Monoclinic Ca3Zr2TiN6 from first principles

Ca3Zr2TiN6 was derived from MgTiN2 (R-3m) by replacing 66.7% of the Ti by Zr in an ordered pattern, then replacing Mg by Ca.

How was it computed?
Structure relaxed by r2SCAN in our DFT code. Relaxed separately: the hybrid HSE06 (our DFT code) and PBEsol (our DFT code).

Computing times, on virtual CPUs of a shared AMD EPYC server
Method | k-points | One run
r2SCAN (our DFT code) | 8×8×7 | 2.9 min on 1 CPU
PBEsol (our DFT code) | 8×8×7 | 94 s on 1 CPU
TASK (VASP) | 8×8×7 | not given
HSE06 (our DFT code) | 8×8×7 | 97 s on 8 CPUs
HSEsol+SOC (our DFT code) | 3×3×3 | 3.9 min on 2 CPUs
One run is the wall time to compute the 12-atom cell from scratch, at fixed geometry with those k-points, plus any analysis of its bands, orbitals and charges, which differs between methods. Semilocal runs correct the energies, forces and stresses of HSEsol+SOC (our DFT code) for a coarse k-mesh, and a single run's time leaves them out.

Where are the atoms?
{"space_group": "C2/m (No. 12)", "abc_angstrom": [5.632, 9.756, 5.86], "angles": [90, 108.67, 90], "sites": [["N", "4i", 0.2467, 0, 0.7113], ["N", "8j", 0.2675, 0.1619, 0.288], ["Ca", "4g", 0, 0.335, 0], ["Ca", "2a", 0, 0, 0], ["Zr", "4h", 0, 0.1668, 0.5], ["Ti", "2d", 0, 0.5, 0.5]]}

Ca has 6 N at 2.44 to 2.52 Å; Zr has 6 N at 2.24 Å; Ti has 6 N at 2.17 Å.

What does the calculation predict?
Property | r2SCAN | HSE06 | PBEsol
Band gap (eV) | 0.63 | 1.21 | 0.20
Formation energy (eV/atom) | −1.697 | −1.535 | −1.595
Volume per atom (Å³) | 12.71 | 12.61 | 12.44
Bulk modulus (GPa) | n/a | n/a | 179
Harmonic-mean hole mass (m_e) | 0.40 | 0.39 | n/a
Shear modulus (GPa) | n/a | n/a | 134

In r2SCAN the gap is indirect; the valence edge is mainly N p; the conduction edge is mainly Zr d and Ti d.

What is known of its stability?
At 0 K, r2SCAN finds it unstable, with imaginary vibration at the zone centre (down to 83i cm⁻¹).